Relaxed structures: SnGe6Si

In SnGe6Si, one Sn atom in 4 was replaced by Al, Ga or Sb. All runs used one cell of 32 atoms, in which the atoms and the lattice relaxed.

Al substituting for Sn in SnGe6Si (P3m1), 1 in 4, relaxed in r2SCAN:
{"group": "P3m1", "cell": {"a": 8.055, "c": 13.378}, "sites": [["Al", "1a", 0, 0, 0.0893], ["Ge", "1a", 0, 0, 0.4145], ["Ge", "1a", 0, 0, 0.9034], ["Ge", "1b", "1/3", "2/3", 0.6492], ["Ge", "1b", "1/3", "2/3", 0.8349], ["Ge", "1c", "2/3", "1/3", 0.1682], ["Ge", "1c", "2/3", "1/3", 0.3512], ["Ge", "3d", 0.0003, 0.5001, 0.413], ["Ge", "3d", 0.1573, 0.3145, 0.1682], ["Ge", "3d", 0.1664, 0.3327, 0.3509], ["Ge", "3d", 0.3296, 0.1648, 0.8357], ["Ge", "3d", 0.3332, 0.1666, 0.65], ["Ge", "3d", 0.5005, 0.0009, 0.8957], ["Si", "1a", 0, 0, 0.5932], ["Si", "3d", 0.5001, 0.0002, 0.5924], ["Sn", "3d", 0.0065, 0.5033, 0.0927]]}

Al substituting for Sn in SnGe6Si (P3m1), 1 in 4, relaxed in PBEsol:
{"group": "P3m1", "cell": {"a": 8.045, "c": 13.367}, "sites": [["Al", "1a", 0, 0, 0.0877], ["Ge", "1a", 0, 0, 0.415], ["Ge", "1a", 0, 0, 0.9024], ["Ge", "1b", "1/3", "2/3", 0.649], ["Ge", "1b", "1/3", "2/3", 0.8347], ["Ge", "1c", "2/3", "1/3", 0.1674], ["Ge", "1c", "2/3", "1/3", 0.3507], ["Ge", "3d", 0.1565, 0.3129, 0.1686], ["Ge", "3d", 0.1663, 0.3326, 0.3514], ["Ge", "3d", 0.33, 0.165, 0.8357], ["Ge", "3d", 0.3334, 0.1667, 0.65], ["Ge", "3d", 0.5, 0.0001, 0.4131], ["Ge", "3d", 0.5004, 0.0007, 0.8959], ["Si", "1a", 0, 0, 0.5937], ["Si", "3d", 0.5001, 0.0002, 0.5925], ["Sn", "3d", 0.0079, 0.504, 0.0927]]}

Ga substituting for Sn in SnGe6Si (P3m1), 1 in 4, relaxed in r2SCAN:
{"group": "P3m1", "cell": {"a": 8.054, "c": 13.356}, "sites": [["Ga", "1a", 0, 0, 0.0896], ["Ge", "1a", 0, 0, 0.4143], ["Ge", "1a", 0, 0, 0.9055], ["Ge", "1b", "1/3", "2/3", 0.6493], ["Ge", "1b", "1/3", "2/3", 0.8351], ["Ge", "1c", "2/3", "1/3", 0.1686], ["Ge", "1c", "2/3", "1/3", 0.3517], ["Ge", "3d", 0.0006, 0.5003, 0.4127], ["Ge", "3d", 0.1567, 0.3134, 0.167], ["Ge", "3d", 0.1661, 0.3321, 0.3503], ["Ge", "3d", 0.3292, 0.1646, 0.8364], ["Ge", "3d", 0.3329, 0.1664, 0.6503], ["Ge", "3d", 0.5005, 0.001, 0.8958], ["Si", "1a", 0, 0, 0.5932], ["Si", "3d", 0.5001, 0.0001, 0.5925], ["Sn", "3d", 0.0057, 0.5028, 0.0926]]}

Ga substituting for Sn in SnGe6Si (P3m1), 1 in 4, relaxed in PBEsol:
{"group": "P3m1", "cell": {"a": 8.045, "c": 13.342}, "sites": [["Ga", "1a", 0, 0, 0.0884], ["Ge", "1a", 0, 0, 0.4147], ["Ge", "1a", 0, 0, 0.9049], ["Ge", "1b", "1/3", "2/3", 0.6491], ["Ge", "1b", "1/3", "2/3", 0.8351], ["Ge", "1c", "2/3", "1/3", 0.1679], ["Ge", "1c", "2/3", "1/3", 0.3513], ["Ge", "3d", 0.0004, 0.5002, 0.4128], ["Ge", "3d", 0.1559, 0.3119, 0.1672], ["Ge", "3d", 0.166, 0.3321, 0.3507], ["Ge", "3d", 0.3293, 0.1647, 0.8363], ["Ge", "3d", 0.3331, 0.1665, 0.6502], ["Ge", "3d", 0.5005, 0.0009, 0.8959], ["Si", "1a", 0, 0, 0.5936], ["Si", "3d", 0.5001, 0.0002, 0.5926], ["Sn", "3d", 0.0069, 0.5035, 0.0926]]}

Sb substituting for Sn in SnGe6Si (P3m1), 1 in 4, relaxed in r2SCAN:
{"group": "P3m1", "cell": {"a": 8.13, "c": 13.407}, "sites": [["Ge", "1a", 0, 0, 0.4143], ["Ge", "1a", 0, 0, 0.8912], ["Ge", "1b", "1/3", "2/3", 0.648], ["Ge", "1b", "1/3", "2/3", 0.8337], ["Ge", "1c", "2/3", "1/3", 0.1717], ["Ge", "1c", "2/3", "1/3", 0.3554], ["Ge", "3d", 0.0006, 0.5003, 0.8936], ["Ge", "3d", 0.1666, 0.3331, 0.3553], ["Ge", "3d", 0.1702, 0.3403, 0.1708], ["Ge", "3d", 0.3331, 0.1665, 0.6481], ["Ge", "3d", 0.3357, 0.1679, 0.834], ["Ge", "3d", 0.5001, 0.0002, 0.4144], ["Sb", "1a", 0, 0, 0.0935], ["Si", "1a", 0, 0, 0.5933], ["Si", "3d", 0.0003, 0.5001, 0.5933], ["Sn", "3d", 0.5024, 0.0047, 0.0902]]}

Sb substituting for Sn in SnGe6Si (P3m1), 1 in 4, relaxed in PBEsol:
{"group": "P3m1", "cell": {"a": 8.121, "c": 13.377}, "sites": [["Ge", "1a", 0, 0, 0.4143], ["Ge", "1a", 0, 0, 0.8916], ["Ge", "1b", "1/3", "2/3", 0.6478], ["Ge", "1b", "1/3", "2/3", 0.8336], ["Ge", "1c", "2/3", "1/3", 0.1723], ["Ge", "1c", "2/3", "1/3", 0.3562], ["Ge", "3d", 0.0001, 0.5, 0.4146], ["Ge", "3d", 0.0006, 0.5003, 0.8933], ["Ge", "3d", 0.1665, 0.3331, 0.3555], ["Ge", "3d", 0.1706, 0.3411, 0.1706], ["Ge", "3d", 0.3328, 0.1664, 0.6479], ["Ge", "3d", 0.3355, 0.1677, 0.834], ["Sb", "1a", 0, 0, 0.0935], ["Si", "1a", 0, 0, 0.5934], ["Si", "3d", 0.0003, 0.5002, 0.5937], ["Sn", "3d", 0.5027, 0.0055, 0.0896]]}
